Relaxed structures: SnSi5

In SnSi5, one Sn atom in 5 was replaced by C or Sb. All runs used one cell of 30 atoms, in which the atoms and the lattice relaxed.

SnSi5 (Cm), relaxed in PBEsol (VASP):
{"group": "Cm", "cell": {"a": 6.879, "b": 11.889, "c": 3.96, "beta": 125.14}, "sites": [["Si", "2a", 0.466, 0, 0.4658], ["Si", "4b", 0.0163, 0.1782, 0.5164], ["Si", "4b", 0.2501, 0.1691, 0.2502], ["Sn", "2a", 0.2511, 0.5, 0.251]]}

C substituting for Sn in SnSi5 (Cm), 1 in 5, relaxed in PBEsol (VASP):
30
Lattice="5.8308 5.8321 2.7382 5.8308 -5.8321 2.7382 7.7792 0 -5.4865" pbc="T T T"
Sn 9.81 0 -4.047
Si 11.586 -3.659 -2.809
Si 11.586 3.659 -2.809
Si 3.825 0 -2.574
Si 7.733 0 -2.6
Si 11.839 0 -2.486
Si 15.598 -1.939 -1.53
Si 15.598 1.939 -1.53
Si 7.87 -1.913 -1.308
Si 7.87 1.913 -1.308
Si 11.656 -1.923 -1.204
Si 11.656 1.923 -1.204
Si 5.839 -2.092 -0.12
Si 13.722 -2.076 -0.076
Si 5.839 2.092 -0.12
Si 13.722 2.076 -0.076
Si 9.724 -1.653 0.21
Si 9.724 1.653 0.21
Si 5.711 -3.916 1.306
Sn 5.976 0 1.326
Sn 17.419 0 1.271
Si 5.711 3.916 1.306
Si 9.701 -3.768 1.353
C 9.719 0 1.385
Sn 13.468 0 1.386
Si 9.701 3.768 1.353
Si 7.719 -3.834 2.594
Si 8.174 0 2.598
Si 11.231 0 2.641
Si 7.719 3.834 2.594

Sb substituting for Sn in SnSi5 (Cm), 1 in 5, relaxed in PBEsol (VASP):
30
Lattice="5.9484 5.9579 2.8016 5.9484 -5.9579 2.8016 7.922 0 -5.5836" pbc="T T T"
Sn 9.915 0 -4.186
Si 11.877 -3.828 -2.868
Si 11.877 3.828 -2.868
Si 3.955 0 -2.601
Si 7.924 0 -2.597
Si 11.904 0 -2.584
Si 7.922 -2.007 -1.391
Si 11.905 -2.009 -1.377
Si 15.864 -2.033 -1.388
Si 7.922 2.007 -1.391
Si 11.905 2.009 -1.377
Si 15.864 2.033 -1.388
Si 9.909 -2.165 -0.101
Si 5.943 -2.13 -0.093
Si 13.887 -2.127 -0.079
Si 5.943 2.13 -0.093
Si 13.887 2.127 -0.079
Si 9.909 2.165 -0.101
Si 9.907 -3.951 1.421
Si 5.93 -3.93 1.411
Sn 5.948 0 1.372
Sb 9.912 0 1.4
Sn 13.878 0 1.387
Sn 17.835 0 1.403
Si 5.93 3.93 1.411
Si 9.907 3.951 1.421
Si 7.922 -3.846 2.703
Si 7.922 3.846 2.703
Si 7.902 0 3.014
Si 11.918 0 3.024
